Relaxed structures: Cd3Zn2S5

In Cd3Zn2S5, one Cd atom in 9 (site 2 of 3) was replaced by Mg or In. All runs used one cell of 30 atoms, in which the atoms and the lattice relaxed.

Mg substituting for Cd (site 2 of 3) in Cd3Zn2S5 (Cm), 1 in 9, relaxed in PBE:
30
Lattice="6.6829 -6.0309 0.0153 6.6829 6.0309 0.0153 -4.8406 0 8.6633" pbc="T T T"
S 7.169 -4.022 1.169
S 7.12 0 1.228
S 7.169 4.022 1.169
Cd 3.006 -1.999 1.602
Cd 9.652 0 1.623
Cd 3.006 1.999 1.602
S 3.564 -4.018 3.039
S 3.655 0 3.04
S 3.564 4.018 3.039
Cd 6.066 -4.004 3.48
Mg 6.062 0 3.478
Cd 6.066 4.004 3.48
S 6.632 -1.945 4.874
S -0.013 0 4.886
S 6.632 1.945 4.874
Cd 2.46 -4.022 5.335
Cd 2.504 0 5.313
Cd 2.46 4.022 5.335
S 3.188 -2.01 6.725
S -3.486 0 6.707
S 3.188 2.01 6.725
Zn 5.549 -2.003 6.971
Zn -1.126 0 6.962
Zn 5.549 2.003 6.971
S -0.485 -2.016 8.085
S 6.184 0 8.123
S -0.485 2.016 8.085
Zn 1.82 -2.001 8.659
Zn 8.499 0 8.664
Zn 1.82 2.001 8.659

In substituting for Cd (site 2 of 3) in Cd3Zn2S5 (Cm), 1 in 9, relaxed in PBE:
30
Lattice="6.7251 -6.0722 0.0114 6.7251 6.0722 0.0114 -4.8763 0 8.7388" pbc="T T T"
S 7.217 0 1.139
S 7.202 -4.054 1.164
S 7.202 4.054 1.164
Cd 3.004 -2.034 1.6
Cd 9.759 0 1.626
Cd 3.004 2.034 1.6
S 3.586 -4.044 3.054
S 3.575 0 3.073
S 3.586 4.044 3.054
Cd 6.099 -4.068 3.483
In 6.105 0 3.499
Cd 6.099 4.068 3.483
S -0.041 0 4.944
S 6.697 -2.041 4.964
S 6.697 2.041 4.964
Cd 2.523 -4.049 5.374
Cd 2.472 0 5.407
Cd 2.523 4.049 5.374
S 3.213 -2.025 6.778
S -3.513 0 6.763
S 3.213 2.025 6.778
Zn -1.151 0 7.03
Zn 5.57 -2.024 7.069
Zn 5.57 2.024 7.069
S -0.5 -2.021 8.167
S 6.234 0 8.175
S -0.5 2.021 8.167
Zn 1.818 -2.051 8.7
Zn 8.555 0 8.719
Zn 1.818 2.051 8.7
